W2MnCo3Ga2 (I4mm)

This crystal was modelled from WCo2Ga (P4/mmm) by replacing 25% of the Co by Mn in an ordered pattern.

Method
The DFT code relaxed the cell in PBEsol, with the DFT code's soft PAW datasets, plane waves to 420 eV, Gaussian smearing of 0.1 eV. A copy was also relaxed with the machine-learned potential MACE-MPA-0.

Computing times, on virtual CPUs of a shared AMD EPYC server
Method | k-points | One run
PBEsol | 10×10×10 | 2.7 min on 1 CPU
MACE-MPA-0 | n/a | under 1 s on 1 CPU
One run is the wall time to compute the 8-atom cell from scratch, at fixed geometry with those k-points, plus any analysis of its bands, orbitals and charges, which differs between methods.

The formation energy's elemental references include antiferromagnetic fcc Mn. The density of states is a broadened average over interpolated bands, and can be 20% or more from the value at the Fermi level itself. Bulk W2MnCo3Ga2 was computed with parallel spins. At its relaxed geometry under PBEsol, the lower of two antiparallel starts ends within 15 meV per magnetic atom, so the true order is left open.

Properties
Formation energy (eV/atom): PBEsol gives −0.135, MACE-MPA-0 gives −0.122
Spin moment per atom (μB): PBEsol gives 0.13
Volume per atom (Å³): PBEsol gives 12.23, MACE-MPA-0 gives 12.58
Bulk modulus (GPa): PBEsol gives 235, MACE-MPA-0 gives 197
Density of states within 0.4 eV of E_F (states/eV per atom): PBEsol gives 0.73
Shear modulus (GPa): PBEsol gives 105, MACE-MPA-0 gives 86
Debye temperature from elasticity (K): PBEsol gives 419, MACE-MPA-0 gives 380

It has no band gap in PBEsol, and the states at the Fermi level are mainly Co d, Mn d and W d. r2SCAN in a DFT program has no result, as its electronic state failed the program's own checks.

Stability
At 0 K, PBEsol finds no imaginary vibration at the zone centre.

Structure
Tetragonal, I4mm (No. 107), with a = 3.833 Å, c = 13.324 Å
Mn 2a (0, 0, 0.1306)
Co 2a (0, 0, 0.6340), 2a (0, 0, 0.3672), 2a (0, 0, 0.8678)
Ga 4b (0, 1/2, 0.2514)
W 4b (0, 1/2, 0.4988)